Relaxed structures: ThSe2

In ThSe2, every Se atom was replaced by S or Te. Each began in the structure of ThSe2, and the atoms and the lattice relaxed within its symmetry.

ThSe2 (Pnma), relaxed in r2SCAN (our DFT code):
{"group": "Pnma", "cell": {"a": 7.627, "b": 4.459, "c": 9.103}, "sites": [["Se", "4c", 0.0278, 0.25, 0.3363], ["Se", "4c", 0.14, 0.25, 0.929], ["Th", "4c", 0.2491, 0.75, 0.1195]]}

ThSe2 (Pnma), relaxed in PBEsol (our DFT code):
{"group": "Pnma", "cell": {"a": 7.538, "b": 4.351, "c": 9.031}, "sites": [["Se", "4c", 0.0304, 0.25, 0.3351], ["Se", "4c", 0.1404, 0.25, 0.9317], ["Th", "4c", 0.2476, 0.75, 0.1253]]}

ThSe2 (Pnma), relaxed in optB88-vdW (VASP):
{"group": "Pnma", "cell": {"a": 7.65, "b": 4.436, "c": 9.153}, "sites": [["Se", "4c", 0.0292, 0.25, 0.3356], ["Se", "4c", 0.1406, 0.25, 0.9302], ["Th", "4c", 0.2483, 0.75, 0.1226]]}

ThSe2 (Pnma), relaxed in r2SCAN+SOC (our DFT code):
{"group": "Pnma", "cell": {"a": 7.625, "b": 4.457, "c": 9.105}, "sites": [["Se", "4c", 0.0276, 0.25, 0.3364], ["Se", "4c", 0.14, 0.25, 0.9288], ["Th", "4c", 0.2491, 0.75, 0.1195]]}

ThS2 (Pnma), relaxed in r2SCAN (our DFT code):
{"group": "Pnma", "cell": {"a": 7.288, "b": 4.31, "c": 8.647}, "sites": [["S", "4c", 0.0273, 0.25, 0.3353], ["S", "4c", 0.1395, 0.25, 0.9288], ["Th", "4c", 0.2499, 0.75, 0.1164]]}

ThTe2 (Pnma), relaxed in r2SCAN (our DFT code):
{"group": "Pnma", "cell": {"a": 8.27, "b": 4.685, "c": 9.919}, "sites": [["Te", "4c", 0.0296, 0.25, 0.3395], ["Te", "4c", 0.1396, 0.25, 0.9297], ["Th", "4c", 0.2453, 0.75, 0.1266]]}

ThTe2 (Pnma), relaxed in PBEsol (our DFT code):
{"group": "Pnma", "cell": {"a": 8.195, "b": 4.487, "c": 9.898}, "sites": [["Te", "4c", 0.031, 0.25, 0.3397], ["Te", "4c", 0.1404, 0.25, 0.9324], ["Th", "4c", 0.2412, 0.75, 0.1355]]}

ThTe2 (Pnma), relaxed in optB88-vdW (VASP):
{"group": "Pnma", "cell": {"a": 8.3, "b": 4.63, "c": 9.983}, "sites": [["Te", "4c", 0.0303, 0.25, 0.3393], ["Te", "4c", 0.1403, 0.25, 0.9307], ["Th", "4c", 0.2437, 0.75, 0.1304]]}

ThTe2 (Pnma), relaxed in r2SCAN+SOC (our DFT code):
{"group": "Pnma", "cell": {"a": 8.271, "b": 4.677, "c": 9.928}, "sites": [["Te", "4c", 0.0292, 0.25, 0.3396], ["Te", "4c", 0.1397, 0.25, 0.9295], ["Th", "4c", 0.2452, 0.75, 0.1267]]}

ThS2 (Pnma), held on the lattice of ThSe2, relaxed in r2SCAN (our DFT code):
{"group": "Pnma", "cell": {"a": 7.627, "b": 4.458, "c": 9.103}, "sites": [["S", "4c", 0.0043, 0.25, 0.3499], ["S", "4c", 0.1352, 0.25, 0.9152], ["Th", "4c", 0.2393, 0.25, 0.5934]]}

ThS2 (Pnma), held on the lattice of ThSe2, relaxed in PBEsol (our DFT code):
{"group": "Pnma", "cell": {"a": 7.538, "b": 4.351, "c": 9.031}, "sites": [["S", "4c", 0.0118, 0.25, 0.3467], ["S", "4c", 0.1359, 0.25, 0.9191], ["Th", "4c", 0.2431, 0.25, 0.6022]]}
